Relaxed structures: Ta2Co

In Ta2Co, one Ta atom in 16 was replaced by Ni, Ga or Ge. All runs used one cell of 24 atoms, in which the atoms and the lattice relaxed.

Ni substituting for Ta in Ta2Co (I4/mcm), 1 in 16, relaxed in r2SCAN:
{"group": "Imm2", "cell": {"a": 8.615, "b": 9.879, "c": 8.487}, "sites": [["Co", "8e", 0.2475, 0.1248, 0.2536], ["Co", "8e", 0.2477, 0.1227, 0.7442], ["Ni", "2a", 0, 0, 0.6581], ["Ta", "2a", 0, 0, 0.3589], ["Ta", "2b", 0, 0.5, 0.3398], ["Ta", "2b", 0, 0.5, 0.6649], ["Ta", "4c", 0.1583, 0.5, 0.9981], ["Ta", "4c", 0.1607, 0, 0.0038], ["Ta", "4d", 0, 0.237, 0.8306], ["Ta", "4d", 0, 0.2485, 0.1639], ["Ta", "8e", 0.1621, 0.2538, 0.4985]]}

Ni substituting for Ta in Ta2Co (I4/mcm), 1 in 16, relaxed in PBEsol:
{"group": "Imm2", "cell": {"a": 8.567, "b": 9.791, "c": 8.479}, "sites": [["Co", "8e", 0.2474, 0.1227, 0.7446], ["Co", "8e", 0.2478, 0.1248, 0.2533], ["Ni", "2a", 0, 0, 0.6585], ["Ta", "2a", 0, 0, 0.3588], ["Ta", "2b", 0, 0.5, 0.3395], ["Ta", "2b", 0, 0.5, 0.6641], ["Ta", "4c", 0.158, 0.5, 0.9983], ["Ta", "4c", 0.1606, 0, 0.003], ["Ta", "4d", 0, 0.2378, 0.8318], ["Ta", "4d", 0, 0.2481, 0.1628], ["Ta", "8e", 0.1617, 0.2535, 0.4989]]}

Ni substituting for Ta in Ta2Co (I4/mcm), 1 in 16, relaxed in r2SCAN+rVV10:
{"group": "Imm2", "cell": {"a": 8.588, "b": 9.848, "c": 8.467}, "sites": [["Co", "8e", 0.2475, 0.1227, 0.7442], ["Co", "8e", 0.2475, 0.1248, 0.2535], ["Ni", "2a", 0, 0, 0.6582], ["Ta", "2a", 0, 0, 0.3592], ["Ta", "2b", 0, 0.5, 0.3399], ["Ta", "2b", 0, 0.5, 0.6647], ["Ta", "4c", 0.1582, 0.5, 0.9981], ["Ta", "4c", 0.1606, 0, 0.0037], ["Ta", "4d", 0, 0.2371, 0.8308], ["Ta", "4d", 0, 0.2486, 0.1637], ["Ta", "8e", 0.162, 0.2537, 0.4986]]}

Ni substituting for Ta in Ta2Co (I4/mcm), 1 in 16, relaxed in HSE06:
{"group": "Imm2", "cell": {"a": 8.602, "b": 9.945, "c": 8.421}, "sites": [["Co", "8e", 0.2481, 0.1246, 0.2539], ["Co", "8e", 0.2491, 0.123, 0.7428], ["Ni", "2a", 0, 0, 0.6575], ["Ta", "2a", 0, 0, 0.3601], ["Ta", "2b", 0, 0.5, 0.3403], ["Ta", "2b", 0, 0.5, 0.667], ["Ta", "4c", 0.158, 0.5, 0.9982], ["Ta", "4c", 0.1606, 0, 0.0063], ["Ta", "4d", 0, 0.2337, 0.8291], ["Ta", "4d", 0, 0.2489, 0.1657], ["Ta", "8e", 0.1633, 0.2542, 0.4973]]}

Ga substituting for Ta in Ta2Co (I4/mcm), 1 in 16, relaxed in r2SCAN:
{"group": "Imm2", "cell": {"a": 8.588, "b": 9.917, "c": 8.561}, "sites": [["Co", "8e", 0.249, 0.124, 0.7465], ["Co", "8e", 0.2497, 0.1241, 0.2524], ["Ga", "2a", 0, 0, 0.6648], ["Ta", "2a", 0, 0, 0.3401], ["Ta", "2b", 0, 0.5, 0.3385], ["Ta", "2b", 0, 0.5, 0.6622], ["Ta", "4c", 0.1597, 0.5, 0.9994], ["Ta", "4c", 0.1622, 0, 0.0018], ["Ta", "4d", 0, 0.2471, 0.8375], ["Ta", "4d", 0, 0.2498, 0.1628], ["Ta", "8e", 0.1622, 0.2523, 0.4989]]}

Ga substituting for Ta in Ta2Co (I4/mcm), 1 in 16, relaxed in PBEsol:
{"group": "Imm2", "cell": {"a": 8.54, "b": 9.818, "c": 8.56}, "sites": [["Co", "8e", 0.2484, 0.1236, 0.7471], ["Co", "8e", 0.2496, 0.3756, 0.752], ["Ga", "2a", 0, 0, 0.6637], ["Ta", "2a", 0, 0, 0.3411], ["Ta", "2b", 0, 0.5, 0.3386], ["Ta", "2b", 0, 0.5, 0.6618], ["Ta", "4c", 0.1594, 0.5, 0.9994], ["Ta", "4c", 0.1617, 0, 0.0024], ["Ta", "4d", 0, 0.2469, 0.8383], ["Ta", "4d", 0, 0.2496, 0.1622], ["Ta", "8e", 0.1618, 0.2521, 0.4985]]}

Ga substituting for Ta in Ta2Co (I4/mcm), 1 in 16, relaxed in r2SCAN+rVV10:
{"group": "Imm2", "cell": {"a": 8.559, "b": 9.887, "c": 8.543}, "sites": [["Co", "8e", 0.2489, 0.1239, 0.7466], ["Co", "8e", 0.2498, 0.1242, 0.2523], ["Ga", "2a", 0, 0, 0.6644], ["Ta", "2a", 0, 0, 0.3405], ["Ta", "2b", 0, 0.5, 0.3387], ["Ta", "2b", 0, 0.5, 0.6622], ["Ta", "4c", 0.1597, 0.5, 0.9994], ["Ta", "4c", 0.1621, 0, 0.0018], ["Ta", "4d", 0, 0.247, 0.8376], ["Ta", "4d", 0, 0.2498, 0.1628], ["Ta", "8e", 0.1621, 0.2522, 0.4989]]}

Ga substituting for Ta in Ta2Co (I4/mcm), 1 in 16, relaxed in HSE06:
{"group": "Imm2", "cell": {"a": 8.542, "b": 10.0, "c": 8.514}, "sites": [["Co", "8e", 0.2492, 0.1234, 0.2521], ["Co", "8e", 0.2499, 0.1249, 0.7449], ["Ga", "2a", 0, 0, 0.6677], ["Ta", "2a", 0, 0, 0.3406], ["Ta", "2b", 0, 0.5, 0.3383], ["Ta", "2b", 0, 0.5, 0.6633], ["Ta", "4c", 0.1603, 0.5, 0.9992], ["Ta", "4c", 0.163, 0, 0.0023], ["Ta", "4d", 0, 0.2466, 0.8376], ["Ta", "4d", 0, 0.25, 0.164], ["Ta", "8e", 0.1634, 0.2524, 0.499]]}

Ge substituting for Ta in Ta2Co (I4/mcm), 1 in 16, relaxed in r2SCAN:
{"group": "Imm2", "cell": {"a": 8.58, "b": 9.908, "c": 8.576}, "sites": [["Co", "8e", 0.2473, 0.1235, 0.7462], ["Co", "8e", 0.25, 0.3758, 0.7526], ["Ge", "2a", 0, 0, 0.6661], ["Ta", "2a", 0, 0, 0.3418], ["Ta", "2b", 0, 0.5, 0.3375], ["Ta", "2b", 0, 0.5, 0.662], ["Ta", "4c", 0.1594, 0.5, 0.9995], ["Ta", "4c", 0.1623, 0, 0.0041], ["Ta", "4d", 0, 0.2477, 0.8377], ["Ta", "4d", 0, 0.2502, 0.1629], ["Ta", "8e", 0.1625, 0.2536, 0.4972]]}

Ge substituting for Ta in Ta2Co (I4/mcm), 1 in 16, relaxed in PBEsol:
{"group": "Imm2", "cell": {"a": 8.532, "b": 9.811, "c": 8.57}, "sites": [["Co", "8e", 0.2466, 0.1231, 0.7468], ["Co", "8e", 0.2494, 0.3755, 0.7522], ["Ge", "2a", 0, 0, 0.6653], ["Ta", "2a", 0, 0, 0.3428], ["Ta", "2b", 0, 0.5, 0.3376], ["Ta", "2b", 0, 0.5, 0.6616], ["Ta", "4c", 0.1591, 0.5, 0.9993], ["Ta", "4c", 0.1618, 0, 0.0046], ["Ta", "4d", 0, 0.2475, 0.8385], ["Ta", "4d", 0, 0.2501, 0.1625], ["Ta", "8e", 0.162, 0.2533, 0.4968]]}

Ge substituting for Ta in Ta2Co (I4/mcm), 1 in 16, relaxed in r2SCAN+rVV10:
{"group": "Imm2", "cell": {"a": 8.553, "b": 9.876, "c": 8.554}, "sites": [["Co", "8e", 0.2472, 0.1234, 0.7463], ["Co", "8e", 0.2499, 0.3758, 0.7525], ["Ge", "2a", 0, 0, 0.6657], ["Ta", "2a", 0, 0, 0.3421], ["Ta", "2b", 0, 0.5, 0.3377], ["Ta", "2b", 0, 0.5, 0.6619], ["Ta", "4c", 0.1594, 0.5, 0.9994], ["Ta", "4c", 0.1622, 0, 0.004], ["Ta", "4d", 0, 0.2476, 0.8378], ["Ta", "4d", 0, 0.2502, 0.1628], ["Ta", "8e", 0.1623, 0.2534, 0.4973]]}

Ge substituting for Ta in Ta2Co (I4/mcm), 1 in 16, relaxed in HSE06:
{"group": "Imm2", "cell": {"a": 8.522, "b": 9.99, "c": 8.534}, "sites": [["Co", "8e", 0.2473, 0.1241, 0.7446], ["Co", "8e", 0.2497, 0.3763, 0.7522], ["Ge", "2a", 0, 0, 0.6701], ["Ta", "2a", 0, 0, 0.3423], ["Ta", "2b", 0, 0.5, 0.3371], ["Ta", "2b", 0, 0.5, 0.6633], ["Ta", "4c", 0.1602, 0.5, 0.9997], ["Ta", "4c", 0.1628, 0, 0.0055], ["Ta", "4d", 0, 0.2469, 0.8384], ["Ta", "4d", 0, 0.2506, 0.164], ["Ta", "8e", 0.1638, 0.2539, 0.4962]]}

Ge substituting for Ta in Ta2Co (I4/mcm), 1 in 16, relaxed in HISS:
{"group": "Imm2", "cell": {"a": 8.488, "b": 10.018, "c": 8.493}, "sites": [["Co", "8e", 0.2482, 0.1243, 0.744], ["Co", "8e", 0.25, 0.3765, 0.7518], ["Ge", "2a", 0, 0, 0.6718], ["Ta", "2a", 0, 0, 0.3427], ["Ta", "2b", 0, 0.5, 0.3366], ["Ta", "2b", 0, 0.5, 0.6638], ["Ta", "4c", 0.1613, 0.5, 0.9999], ["Ta", "4c", 0.1636, 0, 0.0052], ["Ta", "4d", 0, 0.2475, 0.8378], ["Ta", "4d", 0, 0.2501, 0.1645], ["Ta", "8e", 0.1646, 0.2541, 0.4967]]}
